Crystal record: Cd5S3Te2 (Imm2)

The starting structure is that of CdS (F-43m), with 2/5 of the S replaced by Te in one ordered arrangement.

The geometry is from HSE06 (our DFT code, 420 eV cutoff) under symmetry constraints. Values from r2SCAN (our DFT code) and the machine-learned potential PET-OMat-S follow a separate relaxation.

Computing times, on virtual CPUs of a shared AMD EPYC server
Method | k-points | One run
HSE06 (our DFT code) | 6×6×6 | 2 min on 12 CPUs
r2SCAN (our DFT code) | 6×6×6 | 2.2 min on 2 CPUs
r2SCAN+D3(BJ)-ATM (our DFT code) | 6×6×6 | 1.8 min on 1 CPU
MS-B86bl (VASP) | 6×6×6 | not given
HISS (our DFT code) | 4×4×4 | 2.2 min on 4 CPUs
PET-OMat-S | n/a | under 1 s on 1 CPU
One run is the wall time to compute the 10-atom cell from scratch, at fixed geometry with those k-points, plus any analysis of its bands, orbitals and charges, which differs between methods. Semilocal runs correct the energies, forces and stresses of HISS (our DFT code) for a coarse k-mesh, and a single run's time leaves them out.

Spin-orbit coupling is left out of the properties listed below, though the crystal holds Te. The formation energy's elemental references include the S8 molecule.

data_Cd5S3Te2
_symmetry_space_group_name_H-M 'Imm2'
_symmetry_Int_Tables_number 44
_cell_length_a 4.347
_cell_length_b 21.875
_cell_length_c 6.104
_cell_angle_alpha 90
_cell_angle_beta 90
_cell_angle_gamma 90
loop_
_atom_site_label
_atom_site_fract_x
_atom_site_fract_y
_atom_site_fract_z
S1 0 0.0901 0.2507
S2 0 0.5 0.2472
Cd1 0 0.1892 0.0344
Cd2 0 0.4092 0.9802
Cd3 0 0 0.9778
Te1 0 0.3041 0.2473

Property | HSE06 | r2SCAN | PET-OMat-S
Band gap (eV) | 1.09 | 0.70 | n/a
Formation energy (eV/atom) | −0.682 | −0.695 | −0.548
Volume per atom (Å³) | 29.03 | 28.92 | 29.82
Bulk modulus (GPa) | n/a | n/a | 44
Harmonic-mean electron mass (m_e) | n/a | 0.115 | n/a
Harmonic-mean hole mass (m_e) | n/a | 0.46 | n/a

In HSE06 the gap is nearly direct. Local-orbital LDA in the program CP2K disagrees on the band gap, giving 0.02 eV. PBEsol in our DFT code disagrees on the band gap, giving 0.20 eV.

At 0 K, PBEsol in our DFT code finds no imaginary vibration at the zone centre.